Relaxed structures: Hg2Sb2O7

One point defect at a time was put into Hg2Sb2O7: O vacancy (4-fold site); O vacancy (2-fold site). The perfect cell has 44 atoms. Its lattice was held, and the atoms relaxed.

Hg2Sb2O7 (Fd-3m), relaxed in HSE06:
{"group": "Fd-3m", "origin": 2, "cell": {"a": 10.376}, "sites": [["Hg", "16c", 0, 0, 0], ["O", "8a", 0.125, 0.125, 0.125], ["O", "48f", 0.0693, 0.375, 0.875], ["Sb", "16d", 0, 0, 0.5]]}

A neutral O vacancy (4-fold site) in Hg2Sb2O7 (Fd-3m), 44-atom cell, relaxed in HSE06:
43
Lattice="0 -5.1882 -5.1882 0 -5.1882 5.1882 -10.3763 0 0" pbc="T T T"
Sb -9.084 -3.917 -3.868
Hg -3.932 -3.948 -3.915
O -0.03 -5.181 -3.17
O -2.603 -5.78 -2.597
O -7.75 -4.618 -2.59
O -9.815 -2.614 -2.585
O -5.68 -2.624 -2.575
Hg -1.869 -3.119 -2.08
O -5.154 -5.204 -2.015
Hg -9.027 -6.49 -1.305
Sb -3.869 -6.509 -1.285
Sb -6.458 -3.915 -1.284
Sb -9.084 -1.331 -1.282
Hg -3.932 -1.284 -1.251
O -7.75 -2.609 -0.581
O -2.578 -7.807 -0.528
O -0.006 -8.382 0.026
O -5.143 -7.253 0.036
O -10.082 -5.221 0.022
O -7.105 -5.217 0.018
O -3.152 -5.227 0.028
O -5.154 -3.184 0.005
O -0.03 -2.029 -0.018
O -8.373 -0.024 0.014
O -5.279 -0.019 0.008
O -2.061 -0.02 0.009
O -7.745 -7.83 0.616
O -2.603 -2.602 0.581
Hg -1.206 -6.27 1.071
Sb -6.458 -6.519 1.32
Hg -9.027 -3.894 1.291
Sb -3.869 -3.914 1.31
Hg -6.512 -1.317 1.306
Sb -1.286 -1.321 1.31
O -5.143 -5.235 2.054
O -7.745 -5.815 2.631
O -2.578 -4.671 2.608
O -7.796 -2.603 2.592
O -4.595 -2.64 2.629
O -0.593 -2.621 2.61
O -0.006 -5.225 3.183
Hg -6.529 -3.907 3.896
Sb -1.279 -3.92 3.909

A neutral O vacancy (4-fold site) in Hg2Sb2O7 (Fd-3m), 44-atom cell, relaxed in PBEsol:
43
Lattice="0 -5.2039 -5.2039 0 -5.2039 5.2039 -10.4077 0 0" pbc="T T T"
Hg -3.943 -3.973 -3.927
Sb -9.113 -3.932 -3.878
O -0.042 -5.187 -3.151
O -2.61 -5.763 -2.606
O -7.775 -4.657 -2.593
O -9.879 -2.619 -2.595
O -5.659 -2.635 -2.579
Hg -1.905 -3.095 -2.12
O -5.172 -5.226 -2.046
Hg -9.054 -6.511 -1.301
Sb -3.876 -6.527 -1.285
Sb -6.475 -3.93 -1.285
Sb -9.113 -1.337 -1.283
Hg -3.943 -1.288 -1.241
O -7.775 -2.621 -0.557
O -2.579 -7.827 -0.496
O -0.002 -8.379 0.023
O -5.153 -7.303 0.039
O -10.135 -5.206 -0.008
O -7.151 -5.236 0.021
O -3.129 -5.232 0.018
O -5.172 -3.169 0.011
O -0.042 -2.064 -0.028
O -8.376 -0.029 0.018
O -5.307 -0.021 0.01
O -2.094 -0.018 0.007
O -2.61 -2.608 0.548
O -7.767 -7.855 0.599
Hg -1.185 -6.304 1.089
Sb -6.472 -6.543 1.328
Hg -9.054 -3.914 1.296
Sb -3.876 -3.929 1.313
Hg -6.534 -1.327 1.316
Sb -1.288 -1.322 1.311
O -5.153 -5.254 2.088
O -7.767 -5.814 2.64
O -2.579 -4.719 2.613
O -4.624 -2.652 2.641
O -7.825 -2.615 2.605
O -0.569 -2.626 2.615
O -0.002 -5.238 3.165
Hg -6.547 -3.918 3.907
Sb -1.281 -3.93 3.919

A neutral O vacancy (4-fold site) in Hg2Sb2O7 (Fd-3m), 44-atom cell, relaxed in r2SCAN:
43
Lattice="0 -5.1984 -5.1984 0 -5.1984 5.1984 -10.3968 0 0" pbc="T T T"
Hg -3.93 -3.956 -3.919
Sb -9.1 -3.926 -3.875
O -0.033 -5.187 -3.168
O -2.602 -5.786 -2.6
O -7.764 -4.633 -2.594
O -9.839 -2.617 -2.592
O -5.684 -2.629 -2.58
Hg -1.89 -3.129 -2.08
O -5.163 -5.216 -2.024
Hg -9.055 -6.499 -1.305
Sb -3.873 -6.52 -1.285
Sb -6.47 -3.923 -1.286
Sb -9.1 -1.334 -1.283
Hg -3.93 -1.291 -1.253
O -7.764 -2.615 -0.577
O -2.582 -7.824 -0.519
O -0.004 -8.391 0.025
O -5.152 -7.271 0.036
O -10.145 -5.196 -0.013
O -7.131 -5.227 0.018
O -3.146 -5.229 0.02
O -5.163 -3.185 0.006
O -0.033 -2.041 -0.022
O -8.384 -0.026 0.015
O -5.291 -0.018 0.007
O -2.067 -0.021 0.01
O -7.763 -7.842 0.612
O -2.602 -2.61 0.576
Hg -1.194 -6.308 1.098
Sb -6.471 -6.531 1.322
Hg -9.055 -3.905 1.29
Sb -3.873 -3.924 1.311
Hg -6.521 -1.324 1.313
Sb -1.285 -1.324 1.313
O -5.152 -5.245 2.061
O -7.763 -5.821 2.633
O -2.582 -4.69 2.615
O -7.816 -2.61 2.599
O -4.603 -2.645 2.634
O -0.586 -2.626 2.616
O -0.004 -5.235 3.182
Hg -6.539 -3.912 3.901
Sb -1.281 -3.928 3.917

A neutral O vacancy (4-fold site) in Hg2Sb2O7 (Fd-3m), 44-atom cell, relaxed in r2SCAN+D3(BJ)-ATM:
43
Lattice="0 -5.1882 -5.1882 0 -5.1882 5.1882 -10.3763 0 0" pbc="T T T"
Sb -9.081 -3.918 -3.867
Hg -3.919 -3.945 -3.909
O -0.034 -5.176 -3.16
O -2.596 -5.773 -2.594
O -7.749 -4.625 -2.59
O -9.821 -2.612 -2.587
O -5.672 -2.623 -2.576
Hg -1.884 -3.133 -2.066
O -5.153 -5.206 -2.022
Hg -9.041 -6.485 -1.302
Sb -3.865 -6.507 -1.282
Sb -6.457 -3.915 -1.284
Sb -9.081 -1.332 -1.281
Hg -3.919 -1.29 -1.254
O -7.749 -2.61 -0.574
O -2.577 -7.809 -0.516
O -0.004 -8.373 0.025
O -5.142 -7.257 0.035
O -10.137 -5.181 -0.018
O -7.121 -5.216 0.017
O -3.136 -5.217 0.018
O -5.153 -3.177 0.006
O -0.034 -2.039 -0.023
O -8.366 -0.027 0.016
O -5.276 -0.018 0.007
O -2.064 -0.021 0.01
O -7.748 -7.826 0.608
O -2.596 -2.605 0.574
Hg -1.193 -6.302 1.103
Sb -6.459 -6.518 1.319
Hg -9.041 -3.897 1.286
Sb -3.865 -3.917 1.308
Hg -6.505 -1.322 1.311
Sb -1.282 -1.321 1.31
O -5.142 -5.235 2.058
O -7.748 -5.807 2.627
O -2.577 -4.683 2.61
O -7.802 -2.605 2.594
O -4.594 -2.639 2.629
O -0.583 -2.621 2.61
O -0.004 -5.224 3.174
Hg -6.524 -3.904 3.893
Sb -1.278 -3.92 3.909

A neutral O vacancy (2-fold site) in Hg2Sb2O7 (Fd-3m), 44-atom cell, relaxed in HSE06:
43
Lattice="0 -5.1882 -5.1882 0 -5.1882 5.1882 -10.3763 0 0" pbc="T T T"
O -5.207 -5.171 -5.17
O -8.391 -5.068 -5.068
Hg -3.88 -3.897 -3.897
Hg -6.489 -6.434 -3.838
Sb -9.163 -3.723 -3.722
O -0.021 -5.275 -3.16
O -4.621 -7.782 -2.593
O -2.608 -5.791 -2.608
O -5.754 -2.567 -2.566
O -2.523 -2.621 -2.62
O -7.742 -4.643 -2.544
O -5.161 -5.169 -1.996
Hg -9.081 -6.509 -1.32
Sb -3.89 -6.488 -1.299
Sb -6.477 -3.885 -1.285
Hg -1.303 -3.943 -1.317
Hg -3.892 -1.299 -1.298
Hg -6.489 -9.027 -1.245
Sb -9.029 -1.146 -1.146
O -2.608 -7.797 -0.602
O -7.834 -2.581 -0.602
O -0.021 -8.349 -0.086
O -0.024 -2.048 -0.093
O -5.161 -7.185 0.02
O -3.165 -5.187 0.002
O -0.013 -5.199 -0.01
O -5.197 -3.145 0.007
O -2.025 -0.019 -0.018
O -7.192 -5.128 0.061
O -7.742 -7.733 0.546
O -2.622 -2.598 0.546
Hg -1.303 -6.506 1.246
Sb -6.477 -6.474 1.304
Hg -9.073 -3.904 1.285
Sb -3.909 -3.891 1.298
Sb -1.314 -1.326 1.277
O -5.197 -5.182 2.044
O -0.597 -2.694 2.495
O -7.834 -5.791 2.608
O -2.622 -4.643 2.591
O -7.774 -2.61 2.579
O -0.024 -5.282 3.141
Sb -1.314 -3.912 3.862

A neutral O vacancy (2-fold site) in Hg2Sb2O7 (Fd-3m), 44-atom cell, relaxed in PBEsol:
43
Lattice="0 -5.2039 -5.2039 0 -5.2039 5.2039 -10.4077 0 0" pbc="T T T"
O -5.226 -5.191 -5.191
O -8.406 -5.1 -5.099
Hg -6.511 -6.465 -3.863
Hg -3.895 -3.909 -3.908
Sb -9.177 -3.756 -3.755
O -0.021 -5.267 -3.135
O -4.661 -7.805 -2.6
O -2.615 -5.779 -2.613
O -7.777 -4.676 -2.558
O -5.749 -2.583 -2.582
O -2.536 -2.622 -2.621
O -5.179 -5.186 -2.033
Hg -6.511 -9.068 -1.261
Hg -9.106 -6.524 -1.32
Sb -3.904 -6.508 -1.303
Sb -6.494 -3.9 -1.291
Hg -1.312 -3.949 -1.312
Hg -3.902 -1.301 -1.301
Sb -9.065 -1.176 -1.175
O -2.615 -7.817 -0.574
O -7.849 -2.598 -0.573
O -0.021 -8.34 -0.062
O -0.03 -2.083 -0.085
O -5.179 -7.238 0.018
O -3.15 -5.202 0.003
O -0.006 -5.212 -0.008
O -5.212 -3.131 0.006
O -2.051 -0.008 -0.007
O -7.238 -5.154 0.05
O -7.777 -7.762 0.528
O -2.627 -2.604 0.528
Sb -6.494 -6.495 1.305
Hg -1.312 -6.516 1.255
Hg -9.103 -3.911 1.293
Sb -3.919 -3.902 1.303
Sb -1.317 -1.325 1.286
O -5.212 -5.198 2.073
O -0.565 -2.686 2.518
O -7.849 -5.778 2.606
O -2.627 -4.676 2.6
O -7.799 -2.616 2.589
O -0.03 -5.29 3.122
Sb -1.317 -3.918 3.88

A neutral O vacancy (2-fold site) in Hg2Sb2O7 (Fd-3m), 44-atom cell, relaxed in r2SCAN:
43
Lattice="0 -5.1984 -5.1984 0 -5.1984 5.1984 -10.3968 0 0" pbc="T T T"
O -5.217 -5.187 -5.186
O -8.418 -5.095 -5.094
Hg -6.506 -6.456 -3.86
Hg -3.891 -3.904 -3.903
Sb -9.173 -3.745 -3.744
O -0.021 -5.268 -3.154
O -4.636 -7.797 -2.598
O -2.613 -5.792 -2.611
O -7.765 -4.654 -2.556
O -5.763 -2.579 -2.579
O -2.535 -2.619 -2.618
O -5.174 -5.182 -2.01
Hg -6.506 -9.059 -1.257
Hg -9.096 -6.518 -1.319
Sb -3.899 -6.501 -1.302
Sb -6.488 -3.895 -1.289
Hg -1.308 -3.943 -1.312
Hg -3.898 -1.301 -1.301
Sb -9.054 -1.175 -1.175
O -2.613 -7.81 -0.593
O -7.835 -2.589 -0.588
O -0.021 -8.353 -0.069
O -0.026 -2.061 -0.08
O -5.174 -7.209 0.018
O -7.212 -5.151 0.049
O -3.166 -5.197 0.002
O -0.007 -5.206 -0.007
O -5.205 -3.15 0.006
O -2.03 -0.012 -0.011
O -7.765 -7.755 0.546
O -2.623 -2.603 0.548
Sb -6.488 -6.488 1.304
Hg -1.308 -6.511 1.256
Hg -9.093 -3.908 1.292
Sb -3.914 -3.898 1.301
Sb -1.316 -1.324 1.285
O -5.205 -5.194 2.05
O -0.588 -2.68 2.519
O -7.835 -5.788 2.61
O -2.623 -4.652 2.597
O -7.791 -2.615 2.584
O -0.026 -5.279 3.138
Sb -1.316 -3.915 3.876

A neutral O vacancy (2-fold site) in Hg2Sb2O7 (Fd-3m), 44-atom cell, relaxed in r2SCAN+D3(BJ)-ATM:
43
Lattice="0 -5.1882 -5.1882 0 -5.1882 5.1882 -10.3763 0 0" pbc="T T T"
O -5.207 -5.178 -5.177
O -8.406 -5.085 -5.085
Hg -6.496 -6.443 -3.855
Hg -3.884 -3.896 -3.896
Sb -9.157 -3.733 -3.732
O -0.02 -5.254 -3.145
O -4.629 -7.782 -2.593
O -2.607 -5.779 -2.606
O -7.75 -4.645 -2.553
O -5.749 -2.575 -2.574
O -2.532 -2.613 -2.612
O -5.164 -5.171 -2.009
Hg -6.496 -9.044 -1.254
Hg -9.078 -6.505 -1.316
Sb -3.892 -6.488 -1.3
Sb -6.475 -3.888 -1.287
Hg -1.304 -3.934 -1.309
Hg -3.891 -1.299 -1.298
Sb -9.038 -1.177 -1.176
O -2.607 -7.795 -0.59
O -7.818 -2.584 -0.584
O -0.02 -8.334 -0.065
O -0.028 -2.06 -0.08
O -5.164 -7.198 0.017
O -3.158 -5.187 0.002
O -0.005 -5.196 -0.007
O -7.199 -5.142 0.047
O -5.195 -3.142 0.005
O -2.027 -0.011 -0.01
O -7.75 -7.742 0.544
O -2.617 -2.597 0.546
Sb -6.475 -6.476 1.301
Hg -1.304 -6.498 1.254
Hg -9.075 -3.9 1.289
Sb -3.906 -3.89 1.299
Sb -1.312 -1.32 1.282
O -5.195 -5.183 2.046
O -0.584 -2.673 2.516
O -7.818 -5.773 2.605
O -2.617 -4.643 2.592
O -7.776 -2.61 2.579
O -0.028 -5.269 3.129
Sb -1.312 -3.907 3.869
